Relaxed structures: Mn3B4

Films of Mn3B4 with (100) faces were cut to different thicknesses. Each has the bulk's composition, and bare surfaces. The in-plane lattice was held at the bulk's, and all atoms relaxed.

The (100) surface of Mn3B4 (Immm), 4.4 Å film, spin-polarized, relaxed in PBEsol (doubtful):
21
Lattice="12.6213 0 0 0 2.9334 0 0 0 15.9174" pbc="T T F"
B 0.847 1.467 6.413
B 11.774 1.467 6.413
Mn 3.864 0 6.546
Mn 8.757 0 6.546
B 1.699 0 6.604
B 10.923 0 6.604
Mn 6.311 1.467 6.681
Mn 0 0 7.959
B 5.444 0 7.959
B 7.177 0 7.959
Mn 2.308 1.467 7.959
B 4.472 1.467 7.959
B 8.149 1.467 7.959
Mn 10.313 1.467 7.959
Mn 6.311 1.467 9.237
B 1.699 0 9.313
B 10.923 0 9.313
Mn 3.864 0 9.371
Mn 8.757 0 9.371
B 0.847 1.467 9.505
B 11.774 1.467 9.505

The (100) surface of Mn3B4 (Immm), 4.4 Å film, spin-polarized, relaxed in r2SCAN (doubtful):
21
Lattice="12.8742 0 0 0 2.9424 0 0 0 15.9174" pbc="T T F"
Mn 3.957 0 6.401
Mn 8.917 0 6.401
B 0.857 1.471 6.384
B 12.017 1.471 6.384
B 1.703 0 6.578
B 11.172 0 6.578
Mn 6.437 1.471 6.583
Mn 0 0 7.959
B 5.557 0 7.959
B 7.317 0 7.959
Mn 2.381 1.471 7.959
B 4.573 1.471 7.959
B 8.301 1.471 7.959
Mn 10.493 1.471 7.959
B 1.703 0 9.34
B 11.172 0 9.34
Mn 6.437 1.471 9.335
Mn 3.957 0 9.517
Mn 8.917 0 9.517
B 0.857 1.471 9.533
B 12.017 1.471 9.533

The (100) surface of Mn3B4 (Immm), 5.8 Å film, spin-polarized, relaxed in PBEsol:
28
Lattice="12.6213 0 0 0 2.9334 0 0 0 17.3762" pbc="T T F"
B 0.848 1.467 6.411
B 11.773 1.467 6.411
Mn 3.848 0 6.498
Mn 8.773 0 6.498
B 1.691 0 6.603
B 10.93 0 6.603
Mn 6.311 1.467 6.805
Mn 0 0 7.936
B 5.446 0 7.933
B 7.175 0 7.933
B 4.486 1.467 7.917
B 8.135 1.467 7.917
Mn 2.296 1.467 7.958
Mn 10.325 1.467 7.958
Mn 4.015 0 9.418
Mn 8.607 0 9.418
B 0.865 1.467 9.443
Mn 6.311 1.467 9.44
B 11.757 1.467 9.443
B 1.825 0 9.459
B 10.796 0 9.459
Mn 0 0 10.571
B 4.62 1.467 10.773
B 8.002 1.467 10.773
Mn 2.462 1.467 10.879
Mn 10.159 1.467 10.879
B 5.463 0 10.965
B 7.159 0 10.965

The (100) surface of Mn3B4 (Immm), 5.8 Å film, spin-polarized, relaxed in r2SCAN (doubtful):
28
Lattice="12.8742 0 0 0 2.9424 0 0 0 17.3762" pbc="T T F"
Mn 3.952 0 6.362
Mn 8.922 0 6.362
B 0.852 1.471 6.412
B 12.023 1.471 6.412
Mn 6.437 1.471 6.497
B 1.675 0 6.63
B 11.199 0 6.63
B 5.567 0 7.9
B 7.307 0 7.9
B 4.591 1.471 7.91
B 8.284 1.471 7.91
Mn 2.407 1.471 7.951
Mn 10.467 1.471 7.951
Mn 0 0 8.066
Mn 6.437 1.471 9.31
Mn 4.03 0 9.425
Mn 8.844 0 9.425
B 1.846 0 9.467
B 11.028 0 9.467
B 0.87 1.471 9.476
B 12.004 1.471 9.476
B 4.762 1.471 10.746
B 8.112 1.471 10.746
Mn 0 0 10.879
B 5.585 0 10.964
B 7.289 0 10.964
Mn 2.485 1.471 11.015
Mn 10.389 1.471 11.015

The (100) surface of Mn3B4 (Immm), 7.3 Å film, spin-polarized, relaxed in PBEsol:
35
Lattice="12.6213 0 0 0 2.9334 0 0 0 18.8349" pbc="T T F"
B 0.842 1.467 6.383
B 11.78 1.467 6.383
Mn 3.867 0 6.509
Mn 8.754 0 6.509
B 1.677 0 6.605
B 10.944 0 6.605
Mn 6.311 1.467 6.818
B 5.445 0 7.948
B 7.176 0 7.948
Mn 2.311 1.467 7.917
B 4.487 1.467 7.933
B 8.134 1.467 7.933
Mn 10.31 1.467 7.917
Mn 0 0 8.066
B 1.825 0 9.417
Mn 3.961 0 9.417
Mn 8.66 0 9.417
B 10.796 0 9.417
B 0.858 1.467 9.417
Mn 6.311 1.467 9.417
B 11.763 1.467 9.417
Mn 0 0 10.769
B 5.445 0 10.887
B 7.176 0 10.887
Mn 2.311 1.467 10.918
B 4.487 1.467 10.901
B 8.134 1.467 10.901
Mn 10.31 1.467 10.918
Mn 6.311 1.467 12.017
B 1.677 0 12.23
B 10.944 0 12.23
Mn 3.867 0 12.326
Mn 8.754 0 12.326
B 0.842 1.467 12.452
B 11.78 1.467 12.452

The (100) surface of Mn3B4 (Immm), 7.3 Å film, spin-polarized, relaxed in r2SCAN (doubtful):
35
Lattice="12.8742 0 0 0 2.9424 0 0 0 18.8349" pbc="T T F"
Mn 3.997 0 6.339
Mn 8.877 0 6.339
B 0.854 1.471 6.341
B 12.02 1.471 6.341
B 1.681 0 6.567
B 11.193 0 6.567
Mn 6.437 1.471 6.585
B 5.569 0 7.936
B 7.305 0 7.936
Mn 2.398 1.471 7.888
B 4.592 1.471 7.931
B 8.282 1.471 7.931
Mn 10.476 1.471 7.888
Mn 0 0 8.015
B 1.826 0 9.417
Mn 3.997 0 9.417
Mn 8.877 0 9.417
B 11.048 0 9.417
B 0.867 1.471 9.417
Mn 6.437 1.471 9.417
B 12.007 1.471 9.417
Mn 0 0 10.82
B 5.569 0 10.899
B 7.305 0 10.899
Mn 2.398 1.471 10.947
B 4.592 1.471 10.904
B 8.282 1.471 10.904
Mn 10.476 1.471 10.947
Mn 6.437 1.471 12.25
B 1.681 0 12.268
B 11.193 0 12.268
Mn 3.997 0 12.496
Mn 8.877 0 12.496
B 0.854 1.471 12.494
B 12.02 1.471 12.494
